Ni5PtB6 (Cm)

This crystal was modelled from PtB (R-3m) by replacing 83.3% of the Pt by Ni in an ordered pattern.

How was it computed?
We optimised the atoms and lattice with plane-wave r2SCAN, keeping the symmetry. For comparison we relaxed it with the hybrid HISS and PBEsol.

Computing times, on virtual CPUs of a shared AMD EPYC server
Method | k-points | One run
r2SCAN | 7×7×5 | 93 s on 1 CPU
PBEsol | 7×7×5 | 72 s on 1 CPU
r2SCAN+rVV10 | 7×7×5 | 58 s on 1 CPU
HISS | 7×7×5 | 1.7 min on 4 CPUs
One run is the wall time to compute the 12-atom cell from scratch, at fixed geometry with those k-points, plus any analysis of its bands, orbitals and charges, which differs between methods.

The properties listed below are for a state with no moment on Ni. HISS tends to make a metal's bands too wide and its moments too large, so a GGA is often nearer to measurement. HISS is a doubly range-separated hybrid on PBE, with exact exchange only at middle range. The density of states is a broadened average over interpolated bands, and can be 20% or more from the value at the Fermi level itself.

Where are the atoms?
The crystal is monoclinic (Cm). Its primitive cell in POSCAR format:
Ni5PtB6
1.0
0.0002 4.8528 -0.0011
4.2029 2.4266 -0.0022
-1.3991 -0.8077 -5.4096
B Ni Pt
6 5 1
Direct
0.9914 0.6425 0.9266
0.3333 0.9839 0.9264
0.6753 0.3006 0.9266
0.6672 0.0255 0.0789
0.9995 0.3593 0.0789
0.3333 0.6966 0.0875
0.6688 0.4299 0.2969
0.9979 0.7654 0.2969
0.3333 0.1001 0.2968
0.9997 0.2344 0.7014
0.667 0.9008 0.7014
0.3333 0.5609 0.6818

What does the calculation predict?
Property | Method and value
Formation energy (eV/atom) | r2SCAN gives −0.109, PBEsol gives −0.139
Volume per atom (Å³) | r2SCAN gives 9.20, HISS gives 9.00, PBEsol gives 9.07
Bulk modulus (GPa) | PBEsol gives 211
Density of states within 0.4 eV of E_F (states/eV per atom) | r2SCAN gives 0.27, HISS gives 0.12, PBEsol gives 0.31

It has no band gap in r2SCAN, and the states at the Fermi level are mainly Ni d and B p. It has none in HISS either.

What is known of its stability?
At 0 K, r2SCAN finds no imaginary vibration at the zone centre. Its r2SCAN energy of mixing from PtB and NiB in the R-3m structure is −7 meV/atom.